Relaxed structures: Ga2TeSe

Hydrostatic pressure was applied to Ga2TeSe. The atoms and the lattice relaxed at each pressure.

Ga2TeSe (P-3m1), relaxed in HSE06+D3 (VASP):
{"group": "P-3m1", "cell": {"a": 3.922, "c": 33.591}, "sites": [["Ga", "2d", "1/3", "2/3", 0.3331], ["Ga", "2d", "1/3", "2/3", 0.4057], ["Ga", "2d", "1/3", "2/3", 0.8442], ["Ga", "2d", "1/3", "2/3", 0.9173], ["Se", "2d", "1/3", "2/3", 0.0507], ["Se", "2d", "1/3", "2/3", 0.1879], ["Te", "2d", "1/3", "2/3", 0.5549], ["Te", "2d", "1/3", "2/3", 0.7063]]}

Ga2TeSe (P-3m1), relaxed in rev-vdW-DF2 (Quantum ESPRESSO):
{"group": "P-3m1", "cell": {"a": 3.954, "c": 32.907}, "sites": [["Ga", "2d", "1/3", "2/3", 0.3322], ["Ga", "2d", "1/3", "2/3", 0.4061], ["Ga", "2d", "1/3", "2/3", 0.843], ["Ga", "2d", "1/3", "2/3", 0.9177], ["Se", "2d", "1/3", "2/3", 0.0488], ["Se", "2d", "1/3", "2/3", 0.1906], ["Te", "2d", "1/3", "2/3", 0.5528], ["Te", "2d", "1/3", "2/3", 0.7088]]}

Ga2TeSe (P-3m1), relaxed in r2SCAN+D3(BJ) (VASP):
{"group": "P-3m1", "cell": {"a": 3.918, "c": 33.019}, "sites": [["Ga", "2d", "1/3", "2/3", 0.3325], ["Ga", "2d", "1/3", "2/3", 0.4057], ["Ga", "2d", "1/3", "2/3", 0.8442], ["Ga", "2d", "1/3", "2/3", 0.918], ["Se", "2d", "1/3", "2/3", 0.0493], ["Se", "2d", "1/3", "2/3", 0.1885], ["Te", "2d", "1/3", "2/3", 0.5542], ["Te", "2d", "1/3", "2/3", 0.7077]]}

Ga2TeSe (P-3m1), relaxed in LDA (GPAW):
{"group": "P-3m1", "cell": {"a": 3.879, "c": 32.16}, "sites": [["Ga", "2d", "1/3", "2/3", 0.3318], ["Ga", "2d", "1/3", "2/3", 0.4065], ["Ga", "2d", "1/3", "2/3", 0.8432], ["Ga", "2d", "1/3", "2/3", 0.9185], ["Se", "2d", "1/3", "2/3", 0.0475], ["Se", "2d", "1/3", "2/3", 0.1909], ["Te", "2d", "1/3", "2/3", 0.5521], ["Te", "2d", "1/3", "2/3", 0.7095]]}

Ga2TeSe (P-3m1), at 2 GPa, relaxed in HSE06+D3 (VASP):
{"group": "P-3m1", "cell": {"a": 3.871, "c": 32.023}, "sites": [["Ga", "2d", "1/3", "2/3", 0.3317], ["Ga", "2d", "1/3", "2/3", 0.4071], ["Ga", "2d", "1/3", "2/3", 0.8427], ["Ga", "2d", "1/3", "2/3", 0.9187], ["Se", "2d", "1/3", "2/3", 0.0475], ["Se", "2d", "1/3", "2/3", 0.1912], ["Te", "2d", "1/3", "2/3", 0.5512], ["Te", "2d", "1/3", "2/3", 0.7099]]}

Ga2TeSe (P-3m1), at 2 GPa, relaxed in rev-vdW-DF2 (Quantum ESPRESSO):
{"group": "P-3m1", "cell": {"a": 3.898, "c": 31.811}, "sites": [["Ga", "2d", "1/3", "2/3", 0.331], ["Ga", "2d", "1/3", "2/3", 0.4067], ["Ga", "2d", "1/3", "2/3", 0.8426], ["Ga", "2d", "1/3", "2/3", 0.919], ["Se", "2d", "1/3", "2/3", 0.0461], ["Se", "2d", "1/3", "2/3", 0.1924], ["Te", "2d", "1/3", "2/3", 0.5505], ["Te", "2d", "1/3", "2/3", 0.7117]]}

Ga2TeSe (P-3m1), at 2 GPa, relaxed in r2SCAN+D3(BJ) (VASP):
{"group": "P-3m1", "cell": {"a": 3.871, "c": 31.87}, "sites": [["Ga", "2d", "1/3", "2/3", 0.3315], ["Ga", "2d", "1/3", "2/3", 0.4067], ["Ga", "2d", "1/3", "2/3", 0.8432], ["Ga", "2d", "1/3", "2/3", 0.919], ["Se", "2d", "1/3", "2/3", 0.047], ["Se", "2d", "1/3", "2/3", 0.1909], ["Te", "2d", "1/3", "2/3", 0.5515], ["Te", "2d", "1/3", "2/3", 0.7103]]}

Ga2TeSe (P-3m1), at 2 GPa, relaxed in LDA (GPAW):
{"group": "P-3m1", "cell": {"a": 3.832, "c": 31.19}, "sites": [["Ga", "2d", "1/3", "2/3", 0.3311], ["Ga", "2d", "1/3", "2/3", 0.4074], ["Ga", "2d", "1/3", "2/3", 0.8424], ["Ga", "2d", "1/3", "2/3", 0.9193], ["Se", "2d", "1/3", "2/3", 0.0454], ["Se", "2d", "1/3", "2/3", 0.1931], ["Te", "2d", "1/3", "2/3", 0.5496], ["Te", "2d", "1/3", "2/3", 0.7118]]}

Ga2TeSe (P-3m1), at 4 GPa, relaxed in HSE06+D3 (VASP):
{"group": "P-3m1", "cell": {"a": 3.83, "c": 31.304}, "sites": [["Ga", "2d", "1/3", "2/3", 0.3311], ["Ga", "2d", "1/3", "2/3", 0.4076], ["Ga", "2d", "1/3", "2/3", 0.8423], ["Ga", "2d", "1/3", "2/3", 0.9194], ["Se", "2d", "1/3", "2/3", 0.0459], ["Se", "2d", "1/3", "2/3", 0.1926], ["Te", "2d", "1/3", "2/3", 0.5495], ["Te", "2d", "1/3", "2/3", 0.7117]]}

Ga2TeSe (P-3m1), at 4 GPa, relaxed in rev-vdW-DF2 (Quantum ESPRESSO):
{"group": "P-3m1", "cell": {"a": 3.852, "c": 31.211}, "sites": [["Ga", "2d", "1/3", "2/3", 0.331], ["Ga", "2d", "1/3", "2/3", 0.4074], ["Ga", "2d", "1/3", "2/3", 0.8421], ["Ga", "2d", "1/3", "2/3", 0.9192], ["Se", "2d", "1/3", "2/3", 0.0449], ["Se", "2d", "1/3", "2/3", 0.1939], ["Te", "2d", "1/3", "2/3", 0.5487], ["Te", "2d", "1/3", "2/3", 0.7127]]}

Ga2TeSe (P-3m1), at 4 GPa, relaxed in r2SCAN+D3(BJ) (VASP):
{"group": "P-3m1", "cell": {"a": 3.828, "c": 31.254}, "sites": [["Ga", "2d", "1/3", "2/3", 0.331], ["Ga", "2d", "1/3", "2/3", 0.407], ["Ga", "2d", "1/3", "2/3", 0.843], ["Ga", "2d", "1/3", "2/3", 0.9196], ["Se", "2d", "1/3", "2/3", 0.0456], ["Se", "2d", "1/3", "2/3", 0.192], ["Te", "2d", "1/3", "2/3", 0.5501], ["Te", "2d", "1/3", "2/3", 0.7118]]}

Ga2TeSe (P-3m1), at 4 GPa, relaxed in LDA (GPAW):
{"group": "P-3m1", "cell": {"a": 3.792, "c": 30.646}, "sites": [["Ga", "2d", "1/3", "2/3", 0.3307], ["Ga", "2d", "1/3", "2/3", 0.4078], ["Ga", "2d", "1/3", "2/3", 0.8421], ["Ga", "2d", "1/3", "2/3", 0.9197], ["Se", "2d", "1/3", "2/3", 0.0441], ["Se", "2d", "1/3", "2/3", 0.1944], ["Te", "2d", "1/3", "2/3", 0.5482], ["Te", "2d", "1/3", "2/3", 0.7132]]}

Ga2TeSe (P-3m1), at 8 GPa, relaxed in HSE06+D3 (VASP):
{"group": "P-3m1", "cell": {"a": 3.756, "c": 30.512}, "sites": [["Ga", "2d", "1/3", "2/3", 0.3305], ["Ga", "2d", "1/3", "2/3", 0.4079], ["Ga", "2d", "1/3", "2/3", 0.8419], ["Ga", "2d", "1/3", "2/3", 0.92], ["Se", "2d", "1/3", "2/3", 0.044], ["Se", "2d", "1/3", "2/3", 0.1944], ["Te", "2d", "1/3", "2/3", 0.5475], ["Te", "2d", "1/3", "2/3", 0.7138]]}

Ga2TeSe (P-3m1), at 8 GPa, relaxed in rev-vdW-DF2 (Quantum ESPRESSO):
{"group": "P-3m1", "cell": {"a": 3.772, "c": 30.466}, "sites": [["Ga", "2d", "1/3", "2/3", 0.3307], ["Ga", "2d", "1/3", "2/3", 0.4078], ["Ga", "2d", "1/3", "2/3", 0.8419], ["Ga", "2d", "1/3", "2/3", 0.9197], ["Se", "2d", "1/3", "2/3", 0.0432], ["Se", "2d", "1/3", "2/3", 0.1954], ["Te", "2d", "1/3", "2/3", 0.5468], ["Te", "2d", "1/3", "2/3", 0.7145]]}

Ga2TeSe (P-3m1), at 8 GPa, relaxed in r2SCAN+D3(BJ) (VASP):
{"group": "P-3m1", "cell": {"a": 3.757, "c": 30.495}, "sites": [["Ga", "2d", "1/3", "2/3", 0.3306], ["Ga", "2d", "1/3", "2/3", 0.4074], ["Ga", "2d", "1/3", "2/3", 0.8425], ["Ga", "2d", "1/3", "2/3", 0.9199], ["Se", "2d", "1/3", "2/3", 0.0441], ["Se", "2d", "1/3", "2/3", 0.1938], ["Te", "2d", "1/3", "2/3", 0.5483], ["Te", "2d", "1/3", "2/3", 0.7136]]}

Ga2TeSe (P-3m1), at 8 GPa, relaxed in LDA (GPAW):
{"group": "P-3m1", "cell": {"a": 3.721, "c": 30.027}, "sites": [["Ga", "2d", "1/3", "2/3", 0.3305], ["Ga", "2d", "1/3", "2/3", 0.4081], ["Ga", "2d", "1/3", "2/3", 0.8418], ["Ga", "2d", "1/3", "2/3", 0.9199], ["Se", "2d", "1/3", "2/3", 0.0426], ["Se", "2d", "1/3", "2/3", 0.1959], ["Te", "2d", "1/3", "2/3", 0.5465], ["Te", "2d", "1/3", "2/3", 0.7148]]}
